Monoclinic InGaNBi from first principles

This crystal was built from InGaPAs (Pm; itself made from GaAs by substitution) by replacing P by N, then replacing As by Bi.

PBEsol: plane-wave DFT (our DFT code), gave the structure
PET-OMat-S: machine-learned potential, relaxed for itself
r2SCAN: meta-GGA DFT (VASP), relaxed for itself

Computing times, on virtual CPUs of a shared AMD EPYC server
Method | k-points | One run
PBEsol (our DFT code) | 6×9×6 | 1.9 min on 1 CPU
TM (VASP) | 6×9×6 | not given
r2SCAN (VASP) | 6×9×6 | not given
HSE06 (our DFT code) | 5×7×5 | 3.1 min on 4 CPUs
HISS (our DFT code) | 5×7×5 | 3.1 min on 4 CPUs
PET-OMat-S | n/a | under 1 s on 1 CPU
One run is the wall time to compute the 8-atom cell from scratch, at fixed geometry with those k-points, plus any analysis of its bands, orbitals and charges, which differs between methods.

An atom moved by 0.9 Å as the cell relaxed, so its bonds may not be those that it was built with. The cell's proportions changed by 61% as it relaxed. PBEsol: This metal's phonons change too much with the k-mesh or smearing to give. The density of states is a broadened average over interpolated bands, and can be 20% or more from the value at the Fermi level itself.

The crystal is monoclinic (Pm). Its primitive cell in extended XYZ format, in Å:
8
Lattice="5.7309 0 0.0843 0 3.3063 0 -1.8017 0 8.9396" pbc="T T T"
N 0.956 1.653 5.653
N 3.979 0 5.642
Ga -0.867 1.653 5.019
Ga 1.092 1.653 7.582
Bi 1.858 0 1.817
Bi 4.847 1.653 2.266
In 3.808 0 7.869
In 2.007 0 4.759

At 0 K, PBEsol finds a vibration that is very soft or unstable. In PBEsol it is unstable against its elements.

Property | Method and value
Formation energy (eV/atom) | PBEsol gives 0.033, PET-OMat-S gives 0.066, r2SCAN gives 0.003
Volume per atom (Å³) | PBEsol gives 21.24, PET-OMat-S gives 22.52, r2SCAN gives 22.22
Bulk modulus (GPa) | PET-OMat-S gives 43
Density of states at E_F (states/eV per atom) | PBEsol gives 0.21, r2SCAN gives 0.18

It has no band gap in PBEsol. It has none in HSE06 or HISS either.